Relaxed structures: Cu

Films of Cu with (10-10) faces were cut to different thicknesses. Each has the bulk's composition, and bare surfaces. The in-plane lattice was held at the bulk's, and all atoms relaxed.

The (10-10) surface of Cu (P63/mmc), 4.5 Å film, relaxed in PBE (VASP):
8
Lattice="2.5629 0 0 0 8.4315 0 0 0 16.7085" pbc="T T F"
Cu 0 2.108 6.744
Cu 1.281 0.022 7.26
Cu 1.281 4.194 7.26
Cu 0 6.324 7.782
Cu 1.281 2.108 8.926
Cu 0 4.238 9.449
Cu 0 8.41 9.449
Cu 1.281 6.324 9.964

The (10-10) surface of Cu (P63/mmc), 6.7 Å film, relaxed in PBE (VASP):
12
Lattice="2.5629 0 0 0 8.4315 0 0 0 18.9336" pbc="T T F"
Cu 0 2.108 6.664
Cu 1.281 0.003 7.275
Cu 1.281 4.213 7.275
Cu 0 6.324 7.919
Cu 1.281 2.108 8.805
Cu 0 0 9.467
Cu 0 4.216 9.467
Cu 1.281 6.324 10.129
Cu 0 2.108 11.015
Cu 1.281 4.218 11.659
Cu 1.281 8.429 11.659
Cu 0 6.324 12.27

The (10-10) surface of Cu (P63/mmc), 8.9 Å film, relaxed in PBE (VASP):
16
Lattice="2.5629 0 0 0 8.4315 0 0 0 21.1587" pbc="T T F"
Cu 0 2.108 6.67
Cu 1.281 4.217 7.277
Cu 1.281 8.43 7.277
Cu 0 6.324 7.919
Cu 1.281 2.108 8.806
Cu 0 4.229 9.478
Cu 0 8.418 9.478
Cu 1.281 6.324 10.171
Cu 0 2.108 10.988
Cu 1.281 0.013 11.681
Cu 1.281 4.203 11.681
Cu 0 6.324 12.353
Cu 1.281 2.108 13.24
Cu 0 0.001 13.882
Cu 0 4.215 13.882
Cu 1.281 6.324 14.489
